Relaxed structures: NbIr3

In NbIr3, one Ir atom in 24 was replaced by Rh, Pd or In. All runs used one cell of 32 atoms, in which the atoms and the lattice relaxed.

Rh substituting for Ir in NbIr3 (Pm-3m), 1 in 24, relaxed in r2SCAN (VASP):
{"group": "P4/mmm", "cell": {"a": 7.807, "c": 7.802}, "sites": [["Ir", "1b", 0, 0, 0.5], ["Ir", "1c", 0.5, 0.5, 0], ["Ir", "1d", 0.5, 0.5, 0.5], ["Ir", "2e", 0, 0.5, 0.5], ["Ir", "2f", 0, 0.5, 0], ["Ir", "8s", 0, 0.2498, 0.25], ["Ir", "8t", 0.2501, 0.5, 0.2499], ["Nb", "4j", 0.2497, 0.2497, 0], ["Nb", "4k", 0.25, 0.25, 0.5], ["Rh", "1a", 0, 0, 0]]}

Rh substituting for Ir in NbIr3 (Pm-3m), 1 in 24, relaxed in PBEsol (VASP):
{"group": "P4/mmm", "cell": {"a": 7.763, "c": 7.759}, "sites": [["Ir", "1b", 0, 0, 0.5], ["Ir", "1c", 0.5, 0.5, 0], ["Ir", "1d", 0.5, 0.5, 0.5], ["Ir", "2e", 0, 0.5, 0.5], ["Ir", "2f", 0, 0.5, 0], ["Ir", "8s", 0, 0.2498, 0.25], ["Ir", "8t", 0.2501, 0.5, 0.2499], ["Nb", "4j", 0.2496, 0.2496, 0], ["Nb", "4k", 0.25, 0.25, 0.5], ["Rh", "1a", 0, 0, 0]]}

Pd substituting for Ir in NbIr3 (Pm-3m), 1 in 24, relaxed in r2SCAN (VASP):
{"group": "P4/mmm", "cell": {"a": 7.821, "c": 7.789}, "sites": [["Ir", "1b", 0, 0, 0.5], ["Ir", "1c", 0.5, 0.5, 0], ["Ir", "1d", 0.5, 0.5, 0.5], ["Ir", "2e", 0, 0.5, 0.5], ["Ir", "2f", 0, 0.5, 0], ["Ir", "8s", 0, 0.2504, 0.251], ["Ir", "8t", 0.2504, 0.5, 0.2499], ["Nb", "4j", 0.252, 0.252, 0], ["Nb", "4k", 0.2498, 0.2498, 0.5], ["Pd", "1a", 0, 0, 0]]}

Pd substituting for Ir in NbIr3 (Pm-3m), 1 in 24, relaxed in PBEsol (VASP):
{"group": "P4/mmm", "cell": {"a": 7.776, "c": 7.748}, "sites": [["Ir", "1b", 0, 0, 0.5], ["Ir", "1c", 0.5, 0.5, 0], ["Ir", "1d", 0.5, 0.5, 0.5], ["Ir", "2e", 0, 0.5, 0.5], ["Ir", "2f", 0, 0.5, 0], ["Ir", "8s", 0, 0.2504, 0.2509], ["Ir", "8t", 0.2504, 0.5, 0.2498], ["Nb", "4j", 0.2517, 0.2517, 0], ["Nb", "4k", 0.2498, 0.2498, 0.5], ["Pd", "1a", 0, 0, 0]]}

In substituting for Ir in NbIr3 (Pm-3m), 1 in 24, relaxed in r2SCAN (VASP):
{"group": "P4/mmm", "cell": {"a": 7.864, "c": 7.789}, "sites": [["In", "1a", 0, 0, 0], ["Ir", "1b", 0, 0, 0.5], ["Ir", "1c", 0.5, 0.5, 0], ["Ir", "1d", 0.5, 0.5, 0.5], ["Ir", "2e", 0, 0.5, 0.5], ["Ir", "2f", 0, 0.5, 0], ["Ir", "8s", 0, 0.2538, 0.2537], ["Ir", "8t", 0.2504, 0.5, 0.2501], ["Nb", "4j", 0.2584, 0.2584, 0], ["Nb", "4k", 0.249, 0.249, 0.5]]}

In substituting for Ir in NbIr3 (Pm-3m), 1 in 24, relaxed in PBEsol (VASP):
{"group": "P4/mmm", "cell": {"a": 7.817, "c": 7.75}, "sites": [["In", "1a", 0, 0, 0], ["Ir", "1b", 0, 0, 0.5], ["Ir", "1c", 0.5, 0.5, 0], ["Ir", "1d", 0.5, 0.5, 0.5], ["Ir", "2e", 0, 0.5, 0.5], ["Ir", "2f", 0, 0.5, 0], ["Ir", "8s", 0, 0.2538, 0.2536], ["Ir", "8t", 0.2505, 0.5, 0.2501], ["Nb", "4j", 0.2579, 0.2579, 0], ["Nb", "4k", 0.2492, 0.2492, 0.5]]}
